Hexagonal Hf5In from first principles

This crystal was built from Zr5In (P-62m) by replacing Zr by Hf.

Method
PBEsol: plane-wave DFT (our DFT code), gave the structure
HSE06: hybrid DFT (our DFT code), relaxed for itself

Computing times, on virtual CPUs of a shared AMD EPYC server
Method | k-points | One run
PBEsol (our DFT code) | 9×9×8 | 69 s on 1 CPU
r2SCAN (our DFT code) | 9×9×8 | 1.8 min on 1 CPU
mBEEF (VASP) | 9×9×8 | not given
HSE06 (our DFT code) | 7×7×7 | 62 s on 8 CPUs
One run is the wall time to compute the 6-atom cell from scratch, at fixed geometry with those k-points, plus any analysis of its bands, orbitals and charges, which differs between methods.

The plasma energy is the unscreened one, from the bands' slopes on the Fermi surface, which was sampled on a fine grid of its own, and not on the k-mesh. It is not the plasmon's energy, which is shifted by transitions between bands. Among metals that have been measured, Drude fits to optical data mostly come within 10% of such values for simple and noble metals. They are up to about 40% lower for transition metals and their compounds, and lower still for strongly correlated ones. The mean over directions is a root mean square. Spin-orbit coupling can matter with Hf: in tests on metals with 5d elements, it lowered the plasma energy by 5% typically and 17% at most. The resistivity is only the part that phonons cause in a perfect, ordered crystal, by the Boltzmann equation with harmonic phonons and no thermal expansion. In tests, half of 74 compounds measured 1.1 to 2 times r2SCAN's value, or 1.2 to 2.1 times PBEsol's, in part from their defects. A quarter measured more, carbides often several times as much, and a few about a third less than was computed. Spin-orbit coupling is left out, and can matter with Hf: in tests with Ta, W, Re, Ir and Pt, leaving it out put the resistivity 4 to 36% low. With a mean free path under about 3 nm a real metal's resistivity begins to saturate. That is left out, and may be why PBEsol puts titanium's and vanadium's about 25% high. The mean over directions is the inverse of the mean conductivity, and is near a polycrystal's value. HSE06 tends to make a metal's bands too wide and its moments too large, so a GGA is often nearer to measurement.

Structure
The crystal is hexagonal (P-62m). Its primitive cell in extended XYZ format, in Å:
6
Lattice="5.4166 0 0 -2.7083 4.691 0 0 0 5.0485" pbc="T T T"
Hf 0 3.127 0
Hf 2.708 1.564 0
Hf 1.779 0 2.524
Hf 1.819 3.151 2.524
Hf -0.889 1.54 2.524
In 0 0 0

Properties
Property | Method and value
Formation energy (eV/atom) | PBEsol gives −0.082, HSE06 gives −0.074
Volume per atom (Å³) | PBEsol gives 21.38, HSE06 gives 22.37
Resistivity from phonons at 300 K (mean over directions), in μΩ cm | PBEsol gives 86
Drude plasma energy (mean over directions), in eV | PBEsol gives 2.86

It has no band gap in PBEsol, and the states at the Fermi level are mainly Hf d. It has none in HSE06 either.

Stability
At 0 K, PBEsol finds no imaginary vibration in a supercell of 48 atoms, though r2SCAN in our DFT code finds an imaginary vibration in a supercell of 48 atoms, which may only come from too few k-points.